Tetragonal Pd7Pb from first principles

This crystal was built from Pd7In (I4/mmm) by replacing In by Pb.

Structure relaxed by r2SCAN in our DFT code. Relaxed separately: the hybrid HSE06 (our DFT code), PBEsol (our DFT code) and the machine-learned potential PET-OMAD-S.

Computing times, on virtual CPUs of a shared AMD EPYC server
Method | k-points | One run
r2SCAN (our DFT code) | 9×9×9 | 73 s on 1 CPU
r2SCAN (VASP) | 9×9×9 | not given
PBEsol (our DFT code) | 9×9×9 | 45 s on 1 CPU
MS-B86bl (VASP) | 9×9×9 | not given
r2SCAN+SOC (our DFT code) | 9×9×9 | 87 s on 2 CPUs
HSE06 (our DFT code) | 7×7×7 | 40 s on 8 CPUs
PET-OMAD-S | n/a | under 1 s on 1 CPU
One run is the wall time to compute the 8-atom cell from scratch, at fixed geometry with those k-points, plus any analysis of its bands, orbitals and charges, which differs between methods.

HSE06 tends to make a metal's bands too wide and its moments too large, so a GGA is often nearer to measurement. The density of states is a broadened average over interpolated bands, and can be 20% or more from the value at the Fermi level itself.

Tetragonal, I4/mmm (No. 139), with a = 4.009 Å, c = 15.777 Å
Pd 2a (0, 0, 0), 4e (0, 0, 0.2492), 8g (0, 1/2, 0.1283)
Pb 2b (0, 0, 1/2)

Formation energy (eV/atom): r2SCAN gives −0.154, HSE06 gives −0.255, PBEsol gives −0.137, PET-OMAD-S gives −0.143
Volume per atom (Å³): r2SCAN gives 15.85, HSE06 gives 15.80, PBEsol gives 15.45, PET-OMAD-S gives 15.48
Bulk modulus (GPa): HSE06 gives 158, PBEsol gives 181, PET-OMAD-S gives 167
Density of states at E_F (states/eV per atom): r2SCAN gives 1.17, HSE06 gives 0.67, PBEsol gives 1.26
Shear modulus (GPa): PBEsol gives 46, PET-OMAD-S gives 44
Debye temperature from elasticity (K): PBEsol gives 257, PET-OMAD-S gives 249
Highest phonon at Γ (cm⁻¹): r2SCAN gives 200, HSE06 gives 201, PBEsol gives 211, PET-OMAD-S gives 211

It has no band gap in r2SCAN, and the states at the Fermi level are mainly Pd d. It has none in HSE06 either.

At 0 K, r2SCAN finds no imaginary vibration at the zone centre.